Relaxed structures: TeP2O6F2

Biaxial strain was applied to TeP2O6F2 in the (0001) plane. Positive strain is tensile. Indices refer to the conventional cell of the ordered crystal (P-3). The atoms and the rest of the lattice relaxed, so that the only stress is the imposed one.

TeP2O6F2 (P-3), relaxed in rev-vdW-DF2 (VASP):
{"group": "P-3", "cell": {"a": 5.163, "c": 6.858}, "sites": [["F", "2d", "1/3", "2/3", 0.472], ["O", "6g", 0.0626, 0.3676, 0.1843], ["P", "2d", "1/3", "2/3", 0.244], ["Te", "1a", 0, 0, 0]]}

TeP2O6F2 (P-3), relaxed in optPBE-vdW (VASP):
{"group": "P-3", "cell": {"a": 5.198, "c": 6.865}, "sites": [["F", "2d", "1/3", "2/3", 0.4736], ["O", "6g", 0.0652, 0.3678, 0.1854], ["P", "2d", "1/3", "2/3", 0.245], ["Te", "1a", 0, 0, 0]]}

TeP2O6F2 (P-3), +1% biaxial strain in the (0001) plane, relaxed in HSE06+D3 (VASP):
{"group": "P-3", "cell": {"a": 5.265, "c": 6.727}, "sites": [["F", "2d", "1/3", "2/3", 0.4718], ["O", "6g", 0.0878, 0.3667, 0.1826], ["P", "2d", "1/3", "2/3", 0.2428], ["Te", "1a", 0, 0, 0]]}

TeP2O6F2 (P-3), +1% biaxial strain in the (0001) plane, relaxed in rev-vdW-DF2 (VASP):
{"group": "P-3", "cell": {"a": 5.215, "c": 6.782}, "sites": [["F", "2d", "1/3", "2/3", 0.4749], ["O", "6g", 0.0683, 0.3681, 0.1843], ["P", "2d", "1/3", "2/3", 0.2443], ["Te", "1a", 0, 0, 0]]}

TeP2O6F2 (P-3), +1% biaxial strain in the (0001) plane, relaxed in r2SCAN+D3(BJ) (VASP):
{"group": "P-3", "cell": {"a": 5.185, "c": 6.689}, "sites": [["F", "2d", "1/3", "2/3", 0.4772], ["O", "6g", 0.0718, 0.368, 0.1855], ["P", "2d", "1/3", "2/3", 0.2462], ["Te", "1a", 0, 0, 0]]}

TeP2O6F2 (P-3), +1% biaxial strain in the (0001) plane, relaxed in optPBE-vdW (VASP):
{"group": "P-3", "cell": {"a": 5.25, "c": 6.785}, "sites": [["F", "2d", "1/3", "2/3", 0.4768], ["O", "6g", 0.0709, 0.3683, 0.1856], ["P", "2d", "1/3", "2/3", 0.2454], ["Te", "1a", 0, 0, 0]]}

TeP2O6F2 (P-3), +2% biaxial strain in the (0001) plane, relaxed in HSE06+D3 (VASP) (doubtful: two programs disagree under rev-vdW-DF2):
{"group": "P-3", "cell": {"a": 5.317, "c": 6.623}, "sites": [["F", "2d", "1/3", "2/3", 0.4771], ["O", "6g", 0.0951, 0.367, 0.1837], ["P", "2d", "1/3", "2/3", 0.2444], ["Te", "1a", 0, 0, 0]]}

TeP2O6F2 (P-3), +2% biaxial strain in the (0001) plane, relaxed in rev-vdW-DF2 (VASP) (doubtful: two programs disagree under rev-vdW-DF2):
{"group": "P-3", "cell": {"a": 5.267, "c": 6.7}, "sites": [["F", "2d", "1/3", "2/3", 0.4784], ["O", "6g", 0.0742, 0.3685, 0.1846], ["P", "2d", "1/3", "2/3", 0.2448], ["Te", "1a", 0, 0, 0]]}

TeP2O6F2 (P-3), +2% biaxial strain in the (0001) plane, relaxed in r2SCAN+D3(BJ) (VASP) (doubtful: two programs disagree under rev-vdW-DF2):
{"group": "P-3", "cell": {"a": 5.237, "c": 6.607}, "sites": [["F", "2d", "1/3", "2/3", 0.4808], ["O", "6g", 0.0779, 0.3684, 0.1858], ["P", "2d", "1/3", "2/3", 0.2467], ["Te", "1a", 0, 0, 0]]}

TeP2O6F2 (P-3), +2% biaxial strain in the (0001) plane, relaxed in optPBE-vdW (VASP):
{"group": "P-3", "cell": {"a": 5.302, "c": 6.7}, "sites": [["F", "2d", "1/3", "2/3", 0.4804], ["O", "6g", 0.0768, 0.3687, 0.1859], ["P", "2d", "1/3", "2/3", 0.246], ["Te", "1a", 0, 0, 0]]}
